Relaxed structures: SiC

One point defect at a time was put into strained SiC: C vacancy; Si vacancy; C-on-Si antisite. The perfect cell has 32 atoms. Its lattice was held, and the atoms relaxed.

SiC (Imm2), under +2.25% of biaxial strain in the (110) plane, relaxed in PBE (GPAW):
{"group": "Imm2", "cell": {"a": 3.085, "b": 3.166, "c": 4.478}, "sites": [["C", "2a", 0, 0, 0.999], ["Si", "2b", 0, 0.5, 0.751]]}

A neutral C vacancy in SiC (Imm2), under +2.25% of biaxial strain in the (110) plane, 32-atom cell, relaxed in PBE (GPAW):
{"group": "Fmm2", "cell": {"a": 12.338, "b": 12.665, "c": 8.956}, "sites": [["C", "4a", 0, 0, 0.9995], ["C", "8b", 0.25, 0.25, 0.4993], ["C", "8c", 0, 0.2399, 0.4996], ["C", "8d", 0.2377, 0, 0.5001], ["C", "16e", 0.1258, 0.1272, 0.7566], ["C", "16e", 0.1271, 0.1258, 0.242], ["Si", "8c", 0, 0.1151, 0.3588], ["Si", "8c", 0, 0.1298, 0.8794], ["Si", "8d", 0.1105, 0, 0.6425], ["Si", "8d", 0.1305, 0, 0.1216], ["Si", "16e", 0.1256, 0.2472, 0.6246], ["Si", "16e", 0.2469, 0.1254, 0.3764]]}

A neutral Si vacancy in SiC (Imm2), under +2.25% of biaxial strain in the (110) plane, 32-atom cell, spin-polarized, relaxed in PBE (GPAW):
{"group": "Fmm2", "cell": {"a": 12.338, "b": 12.665, "c": 8.956}, "sites": [["C", "8c", 0, 0.1242, 0.6229], ["C", "8c", 0, 0.1411, 0.1397], ["C", "8d", 0.1253, 0, 0.3741], ["C", "8d", 0.1361, 0, 0.86], ["C", "16e", 0.1256, 0.2493, 0.8754], ["C", "16e", 0.2497, 0.1254, 0.1238], ["Si", "4a", 0, 0, 0.5008], ["Si", "8b", 0.25, 0.25, 0.0005], ["Si", "8c", 0, 0.2495, 0.4993], ["Si", "8d", 0.2478, 0, 0.0027], ["Si", "16e", 0.1238, 0.1257, 0.7498], ["Si", "16e", 0.126, 0.125, 0.2512]]}

A neutral C-on-Si antisite in SiC (Imm2), under +2.25% of biaxial strain in the (110) plane, 32-atom cell, relaxed in PBE (GPAW):
{"group": "Fmm2", "cell": {"a": 12.338, "b": 12.665, "c": 8.956}, "sites": [["C", "4a", 0, 0, 0.9989], ["C", "8c", 0, 0.1114, 0.111], ["C", "8c", 0, 0.1271, 0.6241], ["C", "8d", 0.111, 0, 0.8892], ["C", "8d", 0.1274, 0, 0.3749], ["C", "16e", 0.1242, 0.2486, 0.3723], ["C", "16e", 0.2486, 0.1241, 0.6267], ["Si", "4a", 0, 0, 0.5004], ["Si", "8b", 0.25, 0.25, 0.0003], ["Si", "8c", 0, 0.2465, 0.9983], ["Si", "8d", 0.2463, 0, 0.0028], ["Si", "16e", 0.1222, 0.1245, 0.7541], ["Si", "16e", 0.1242, 0.122, 0.2468]]}
